Computed properties of TiAgBr6 (P-1)

This crystal was built from TiAgF6 (P-1) by replacing F by Br.

Method
VASP relaxed the cell in r2SCAN, with PBE PAW potentials (Ti_sv, Br, Ag), a 520 eV cutoff, Gaussian smearing of 0.02 eV. A copy was also relaxed with PBEsol (GPAW).

Computing times, on virtual CPUs of a shared Intel Xeon server
Method | k-points | One run
r2SCAN (VASP) | 6×5×4 | not given
r2SCAN (GPAW) | 6×5×4 | 5.7 min on 8 CPUs
PBEsol (GPAW) | 6×5×4 | 1.8 min on 8 CPUs
SCAN (GPAW) | 6×5×4 | 7.9 min on 8 CPUs
TM (VASP) | 6×5×4 | not given
One run is the wall time to compute the 8-atom cell from scratch, at fixed geometry with those k-points, plus any analysis of its bands, orbitals and charges, which differs between methods.

An atom moved by 0.9 Å as the cell relaxed, so its bonds may not be those that it was built with. The cell's proportions changed by 56% as it relaxed. A machine-learned potential finds that this structure, once disturbed, distorts and gains at least 34 meV per atom. The formation energy's elemental references include the Br2 molecule.

Structure
The crystal is triclinic (P-1). Its primitive cell in JSON:
{"lattice_angstrom": [[5.9679, 0.1126, 0.2453], [-2.6672, 7.4376, -0.4785], [-2.8172, -3.2341, 5.6569]], "species": ["Br", "Br", "Br", "Br", "Br", "Br", "Ti", "Ag"], "fractional": [[0.025, 0.3548, 0.1299], [0.975, 0.6452, 0.8701], [0.2268, 0.3346, 0.6609], [0.7732, 0.6654, 0.3391], [0.4606, 0.839, 0.6952], [0.5394, 0.161, 0.3048], [0.0, 0.5, 0.5], [0.0, 0.0, 0.0]]}

Properties
Property | r2SCAN | PBEsol
Formation energy (eV/atom) | −1.021 | −0.915
Volume per atom (Å³) | 31.37 | 29.90

It has no band gap in r2SCAN. Local-orbital LDA+U in the program SIESTA has no result, as it relaxes the crystal to another structure. The machine-learned potential SevenNet-0 has no result, as it relaxes the crystal to another structure.